Crystal record: NbMoCo2 (Cmmm)

This crystal was derived from TaMoCo2 (Cmmm; itself made from Mo by substitution) by replacing Ta by Nb.

PBEsol: plane-wave DFT (Quantum ESPRESSO), gave the structure
PET-OMat-S: machine-learned potential, relaxed for itself
SCAN: meta-GGA DFT (VASP), at the PBEsol geometry

Computing times, on virtual CPUs of a shared server
Method | k-points | One run
PBEsol (Quantum ESPRESSO) | 8×8×13 | 91 s on 4 CPUs
SCAN (VASP) | 8×8×13 | not given
PET-OMat-S | n/a | under 1 s on 1 CPU
One run is the wall time to compute the 4-atom cell from scratch, at fixed geometry with those k-points, plus any analysis of its bands, orbitals and charges, which differs between methods.

The density of states is a broadened average over interpolated bands, and can be 20% or more from the value at the Fermi level itself. The properties listed below are for a state with no moment on Co. The Fermi velocity is from interpolated bands, which at times puts it 10 to 20% too low.

Property | Method and value
Formation energy (eV/atom) | PBEsol gives −0.015, PET-OMat-S gives 0.004
Volume per atom (Å³) | PBEsol gives 12.96, PET-OMat-S gives 13.53
Bulk modulus (GPa) | PET-OMat-S gives 217
Density of states at E_F (states/eV per atom) | PBEsol gives 0.92, SCAN gives 0.84
Mean Fermi velocity (10⁵ m/s) | PBEsol gives 4.1, SCAN gives 4.5

It has no band gap in PBEsol, and the states at the Fermi level are mainly Co d and Mo d.

At 0 K, PET-OMat-S finds no imaginary vibration in a supercell of 64 atoms.

data_NbMoCo2
_symmetry_space_group_name_H-M 'Cmmm'
_symmetry_Int_Tables_number 65
_cell_length_a 5.337
_cell_length_b 7.275
_cell_length_c 2.67
_cell_angle_alpha 90
_cell_angle_beta 90
_cell_angle_gamma 90
loop_
_atom_site_label
_atom_site_fract_x
_atom_site_fract_y
_atom_site_fract_z
Co1 0.25 0.25 0
Mo1 0 0.5 0.5
Nb1 0 0 0.5